Relaxed structures: BeH2

One point defect at a time was put into BeH2: H vacancy; Be vacancy; H interstitial. The perfect cell has 48 atoms. Its lattice was held, and the atoms relaxed.

BeH2 (I-42d), relaxed in r2SCAN:
{"group": "I-42d", "cell": {"a": 4.002, "c": 6.054}, "sites": [["Be", "4a", 0, 0, 0], ["H", "8d", 0.1687, 0.75, 0.125]]}

BeH2 (I-42d), relaxed in PBEsol:
{"group": "I-42d", "cell": {"a": 3.929, "c": 5.907}, "sites": [["Be", "4a", 0, 0, 0], ["H", "8d", 0.1882, 0.75, 0.125]]}

A neutral H vacancy in BeH2 (I-42d), 48-atom cell, spin-polarized, relaxed in r2SCAN:
{"group": "C2", "cell": {"a": 14.515, "b": 8.005, "c": 8.005, "beta": 123.47}, "sites": [["Be", "4c", 0.0588, 0.0716, 0.4365], ["Be", "4c", 0.0617, 0.5616, 0.9363], ["Be", "4c", 0.0626, 0.0672, 0.9364], ["Be", "4c", 0.0632, 0.5567, 0.4405], ["Be", "4c", 0.1806, 0.8114, 0.5623], ["Be", "4c", 0.1847, 0.8143, 0.0598], ["Be", "4c", 0.1902, 0.3142, 0.0645], ["Be", "4c", 0.1924, 0.3124, 0.5656], ["H", "2a", 0, 0.4757, 0], ["H", "2a", 0, 0.9844, 0], ["H", "2b", 0, 0.4694, 0.5], ["H", "4c", 0.0001, 0.1559, 0.2489], ["H", "4c", 0.0018, 0.6419, 0.2535], ["H", "4c", 0.1067, 0.9272, 0.4127], ["H", "4c", 0.121, 0.6902, 0.0796], ["H", "4c", 0.1227, 0.9394, 0.9116], ["H", "4c", 0.1243, 0.6803, 0.5911], ["H", "4c", 0.1277, 0.4356, 0.4184], ["H", "4c", 0.1277, 0.4401, 0.9194], ["H", "4c", 0.1278, 0.1889, 0.0864], ["H", "4c", 0.1306, 0.1856, 0.5899], ["H", "4c", 0.2415, 0.7322, 0.492], ["H", "4c", 0.2463, 0.8983, 0.2477], ["H", "4c", 0.2464, 0.8977, 0.7473], ["H", "4c", 0.2487, 0.7299, 0.0008]]}

A neutral H vacancy in BeH2 (I-42d), 48-atom cell, spin-polarized, relaxed in PBEsol:
{"group": "C2", "cell": {"a": 14.189, "b": 7.859, "c": 7.859, "beta": 123.63}, "sites": [["Be", "4c", 0.0592, 0.5545, 0.6851], ["Be", "4c", 0.0619, 0.0638, 0.1869], ["Be", "4c", 0.0625, 0.558, 0.1884], ["Be", "4c", 0.0632, 0.0675, 0.6863], ["Be", "4c", 0.1812, 0.8133, 0.8016], ["Be", "4c", 0.1846, 0.8112, 0.31], ["Be", "4c", 0.1906, 0.311, 0.3153], ["Be", "4c", 0.1912, 0.3135, 0.8168], ["H", "2a", 0, 0.1593, 0], ["H", "2a", 0, 0.6513, 0], ["H", "2b", 0, 0.1639, 0.5], ["H", "4c", 0.0014, 0.9731, 0.7499], ["H", "4c", 0.0017, 0.4588, 0.7563], ["H", "4c", 0.1082, 0.698, 0.8173], ["H", "4c", 0.1212, 0.9352, 0.1525], ["H", "4c", 0.122, 0.6861, 0.3435], ["H", "4c", 0.124, 0.9431, 0.649], ["H", "4c", 0.1275, 0.4396, 0.6568], ["H", "4c", 0.1278, 0.1891, 0.8463], ["H", "4c", 0.1281, 0.1854, 0.3458], ["H", "4c", 0.1284, 0.4369, 0.16], ["H", "4c", 0.2429, 0.9042, 0.9933], ["H", "4c", 0.2465, 0.7172, 0.7471], ["H", "4c", 0.2475, 0.7182, 0.2476], ["H", "4c", 0.2479, 0.9053, 0.4972]]}

A neutral Be vacancy in BeH2 (I-42d), 48-atom cell, relaxed in r2SCAN (doubtful: the result may have an error that comes from the set-up or the analysis):
47
Lattice="8.0045 0 0 0 8.0045 0 4.0023 4.0023 6.0541" pbc="T T T"
H 4.593 2.869 0.604
H 7.262 5.193 0.624
Be 0.389 8.215 0.584
H 3.374 4.907 0.679
H 4.715 6.882 0.687
H 3.4 0.812 0.777
H 0.547 3.1 0.774
H 0.872 6.911 0.871
H 7.874 3.117 1.195
Be 3.917 1.94 1.447
Be 4.048 5.885 1.462
Be 8.056 5.976 1.552
H 8.753 9.09 1.866
H 2.706 2.514 1.967
H 8.987 5.123 2.249
H 5.085 5.257 2.21
H 6.792 2.86 2.277
H 3.018 6.473 2.255
H 7.08 6.644 2.339
H 4.795 9.476 2.446
Be 9.854 9.727 2.811
Be 2.041 5.752 3.012
Be 5.994 5.996 3.03
Be 5.865 2.2 3.076
H 2.558 8.642 3.4
H 5.271 7.08 3.632
H 2.754 4.76 3.75
H 9.337 6.68 3.831
H 6.577 9.132 3.771
H 6.597 5.085 3.928
H 9.702 2.684 3.993
H 5.143 3.076 4.005
Be 9.942 7.826 4.384
Be 5.961 8.047 4.431
Be 10.134 3.926 4.735
Be 5.975 4.034 4.666
H 8.953 8.542 5.107
H 8.949 4.575 5.162
H 6.915 7.298 5.182
H 11.003 7.341 5.206
H 7.024 11.255 5.235
H 5.034 8.627 5.361
H 5.185 4.789 5.613
Be 7.964 7.904 5.924
Be 11.864 8.165 5.942
H 11.043 4.019 5.967
Be 8.035 11.889 5.996

A neutral Be vacancy in BeH2 (I-42d), 48-atom cell, relaxed in PBEsol (doubtful: the result may have an error that comes from the set-up or the analysis):
47
Lattice="7.8585 0 0 0 7.8585 0 3.9293 3.9293 5.9071" pbc="T T T"
H 4.603 2.815 0.596
H 7.055 5.1 0.589
H 4.705 6.764 0.639
Be 0.384 8.066 0.566
H 3.236 4.818 0.659
H 3.241 0.79 0.765
H 8.321 3.016 0.835
H 0.927 6.76 0.78
H 7.594 3.036 1.294
Be 3.858 1.9 1.41
Be 3.979 5.784 1.411
Be 7.909 5.871 1.485
H 8.585 8.929 1.843
H 2.686 2.552 1.94
H 5.005 5.095 2.134
H 6.685 2.818 2.216
H 8.822 4.981 2.178
H 2.975 6.44 2.2
H 6.959 6.616 2.263
H 4.745 9.186 2.365
Be 1.838 9.559 2.752
Be 2.005 5.663 2.931
Be 5.893 5.894 2.938
Be 5.755 2.123 3.02
H 2.613 8.497 3.317
H 5.111 6.945 3.541
H 2.767 4.68 3.651
H 9.09 6.582 3.72
H 6.54 8.957 3.702
H 6.561 4.98 3.803
H 9.462 2.633 3.925
H 4.979 3.016 3.888
Be 9.783 7.69 4.282
Be 5.857 7.88 4.343
Be 5.859 3.962 4.535
Be 9.934 3.875 4.626
H 8.754 4.591 5.003
H 8.81 8.461 4.991
H 6.806 7.07 5.054
H 10.829 7.108 5.067
H 6.89 10.982 5.084
H 4.969 8.524 5.273
H 5.066 4.775 5.438
Be 7.831 7.756 5.781
Be 11.657 7.973 5.827
Be 7.879 11.685 5.835
H 10.8 3.948 5.877

A neutral H interstitial in BeH2 (I-42d), 48-atom cell, relaxed in r2SCAN:
49
Lattice="8.0045 0 0 0 8.0045 0 4.0023 4.0023 6.0541" pbc="T T T"
Be 4.009 7.997 0.045
H 7.089 5.128 0.382
H 7.379 1.095 0.738
H 4.662 2.974 0.73
H 3.31 0.972 0.813
H 0.631 3.158 0.832
H 3.294 4.972 0.759
H 4.63 6.975 0.819
H 0.709 7.058 0.788
Be 7.73 6.112 1.154
Be 4.007 1.992 1.528
Be 8.014 2.084 1.532
Be 3.987 5.935 1.543
H 8.821 5.304 1.994
H 6.919 6.689 2.153
H 3.041 2.692 2.309
H 6.998 2.717 2.299
H 4.993 5.246 2.276
H 2.989 6.557 2.337
H 5.026 9.339 2.271
H 9.012 9.414 2.286
H 9.19 5.009 2.835
Be 5.996 5.983 2.972
Be 6.016 10.012 3.042
Be 2.033 10.022 3.056
Be 2.232 5.962 3.366
H 6.714 5.015 3.742
H 5.335 6.997 3.728
H 5.341 2.997 3.82
H 9.343 6.951 3.84
H 2.671 8.963 3.762
H 6.702 8.994 3.769
H 9.431 3 3.882
H 2.981 5.08 4.201
Be 6.048 4.016 4.525
Be 5.995 7.998 4.505
Be 10.052 4.059 4.613
Be 10.004 7.999 4.571
H 11.049 7.297 5.25
H 4.988 8.699 5.229
H 5.071 4.703 5.299
H 6.962 7.311 5.299
H 8.97 8.662 5.289
H 7.062 11.346 5.264
H 9.051 4.685 5.411
H 10.98 11.306 5.476
Be 4.037 4.079 6.048
Be 7.974 7.98 6.046
Be 11.98 8.087 6.017

A neutral H interstitial in BeH2 (I-42d), 48-atom cell, relaxed in PBEsol:
49
Lattice="7.8585 0 0 0 7.8585 0 3.9293 3.9293 5.9071" pbc="T T T"
Be 3.914 7.853 0.047
H 6.954 5.011 0.437
H 7.187 1.142 0.671
H 4.635 2.919 0.719
H 3.15 4.871 0.712
H 3.161 0.953 0.812
H 4.601 6.846 0.797
H 0.799 7.002 0.766
H 0.739 3.152 0.868
Be 7.605 6.098 1.081
Be 3.928 1.953 1.505
Be 7.892 2.067 1.494
Be 3.899 5.813 1.486
H 8.689 5.314 2.056
H 6.776 6.709 2.059
H 6.888 2.757 2.248
H 4.903 5.083 2.204
H 4.957 9.094 2.199
H 8.841 9.15 2.228
H 2.994 2.704 2.308
H 2.898 6.47 2.261
H 8.985 4.716 2.895
Be 5.894 5.902 2.853
Be 5.918 1.982 2.959
Be 1.998 9.792 2.998
Be 9.939 5.788 3.206
H 6.68 4.949 3.601
H 5.162 6.886 3.604
H 2.704 8.712 3.625
H 5.172 2.954 3.711
H 6.666 8.848 3.681
H 9.085 6.77 3.795
H 9.187 2.808 3.91
H 2.953 4.96 4.082
Be 5.946 3.97 4.373
Be 5.892 7.858 4.374
Be 9.826 3.963 4.485
Be 9.831 7.806 4.469
H 4.981 4.739 5.101
H 6.838 7.096 5.141
H 4.909 8.623 5.086
H 6.916 11.083 5.12
H 10.873 7.083 5.157
H 8.828 8.562 5.165
H 8.874 4.669 5.295
H 10.76 11.031 5.434
Be 3.974 4.062 5.859
Be 7.827 7.824 5.882
Be 3.935 7.936 5.875
